Nb4Ir3Pt (P2/m)

The starting structure is a calculated one from the Alexandria database (agm005982314).

VASP relaxed the cell in r2SCAN, with PBE PAW potentials (Nb_sv, Ir, Pt), a 450 eV cutoff, Gaussian smearing of 0.1 eV. A copy was also relaxed with PBEsol (VASP), the machine-learned potential PET-MAD-S 1.6 and SG4 (VASP).

Computing times, on virtual CPUs of a shared Intel Xeon server
Method | k-points | One run
r2SCAN (VASP) | 8×14×4 | 3.5 min on 6 CPUs
PBEsol (VASP) | 8×14×4 | 3.7 min on 2 CPUs
SG4 (VASP) | 8×14×4 | 3.7 min on 2 CPUs
PET-MAD-S 1.6 | n/a | under 1 s on 1 CPU
One run is the wall time to compute the 8-atom cell from scratch, at fixed geometry with those k-points, plus any analysis of its bands, orbitals and charges, which differs between methods.

SG4 is a GGA for solids, built on the semiclassical atom's expansion to fourth order. The density of states is a broadened average over interpolated bands, and can be 20% or more from the value at the Fermi level itself.

The crystal is monoclinic (P2/m). Its primitive cell in fractional coordinates:
a, b, c = 4.853, 2.846, 9.399 Å; α, β, γ = 90°, 101.11°, 90°
Nb 0 0 0
Nb 0.5 0 0.5
Nb 0.2516 0 0.7552
Nb 0.7484 0 0.2448
Ir 0.5 0.5 0
Ir 0.2511 0.5 0.252
Ir 0.7489 0.5 0.748
Pt 0 0.5 0.5

Property | Method and value
Formation energy (eV/atom) | r2SCAN gives −0.639, PBEsol gives −0.586, PET-MAD-S 1.6 gives −0.610, SG4 gives −0.582
Volume per atom (Å³) | r2SCAN gives 15.92, PBEsol gives 15.60, PET-MAD-S 1.6 gives 16.04, SG4 gives 15.59
Bulk modulus (GPa) | PET-MAD-S 1.6 gives 236
Density of states at E_F (states/eV per atom) | r2SCAN gives 0.76, PBEsol gives 0.80, SG4 gives 0.79

It has no band gap in r2SCAN, and the states at the Fermi level are mainly Nb d and Ir d.

At 0 K, PET-MAD-S 1.6 finds no imaginary vibration in a supercell of 64 atoms.